Monoclinic ScInSb2Se6 from first principles

This crystal was derived from ScSbSe3 (P21/m) by replacing 50% of the Sc by In in an ordered pattern.

The geometry is from r2SCAN+D3(BJ) (our DFT code, 500 eV cutoff) under symmetry constraints. Values from the hybrid HSE06+D3(BJ) (VASP) and rVV10 (our DFT code) follow a separate relaxation.

Computing times, on virtual CPUs of a shared AMD EPYC server
Method | k-points | One run
r2SCAN+D3(BJ) (our DFT code) | 4×6×3 | 1.7 min on 1 CPU
r2SCAN+D3(BJ) (VASP) | 4×6×3 | not given
rVV10 (our DFT code) | 4×6×3 | 69 s on 1 CPU
mBJ (VASP) | 4×6×3 | not given
HSEsol (VASP) | 2×4×2 | not given
HSE06+D3(BJ) (VASP) | 3×4×2 | not given
One run is the wall time to compute the 10-atom cell from scratch, at fixed geometry with those k-points, plus any analysis of its bands, orbitals and charges, which differs between methods. Semilocal runs correct the energies, forces and stresses of HSE06+D3(BJ) (VASP) for a coarse k-mesh, and a single run's time leaves them out.

Spin-orbit coupling is left out of the properties listed below, though the crystal holds Sb. HSE06+D3(BJ) (VASP): In tests on layered crystals, this functional made a layer's own lattice about 1% too small, and put the layers about 3% too close. The HSE06+D3(BJ) k-mesh is coarse, which can put its gap about 0.1 eV off.

Band gap (eV): r2SCAN+D3(BJ) gives 0.19, HSE06+D3(BJ) gives 0.30, rVV10 gives 0.00
Formation energy (eV/atom): r2SCAN+D3(BJ) gives −0.796, HSE06+D3(BJ) gives −0.787, rVV10 gives −0.652
Volume per atom (Å³): r2SCAN+D3(BJ) gives 26.36, HSE06+D3(BJ) gives 24.92, rVV10 gives 27.42
Bulk modulus (GPa): rVV10 gives 36

HLE16 in the program VASP disagrees on the band gap, giving 0.62 eV.

At 0 K, r2SCAN+D3(BJ) finds no imaginary vibration at the zone centre. Its r2SCAN+D3(BJ) energy of mixing from ScSbSe3 and InSbSe3 in the P21/m structure is +6 meV/atom.

data_ScInSb2Se6
_symmetry_space_group_name_H-M 'Pm'
_symmetry_Int_Tables_number 6
_cell_length_a 6.956
_cell_length_b 3.93
_cell_length_c 9.644
_cell_angle_alpha 90
_cell_angle_beta 90.56
_cell_angle_gamma 90
loop_
_atom_site_label
_atom_site_fract_x
_atom_site_fract_y
_atom_site_fract_z
In1 0.0818 0.5 0.3142
Sc1 0.9212 0 0.6831
Se1 0.0838 0.5 0.8347
Se2 0.9126 0 0.1612
Se3 0.4138 0.5 0.1544
Se4 0.5945 0 0.8416
Se5 0.7718 0.5 0.5144
Se6 0.2191 0 0.4948
Sb1 0.4152 0.5 0.6973
Sb2 0.5863 0 0.3044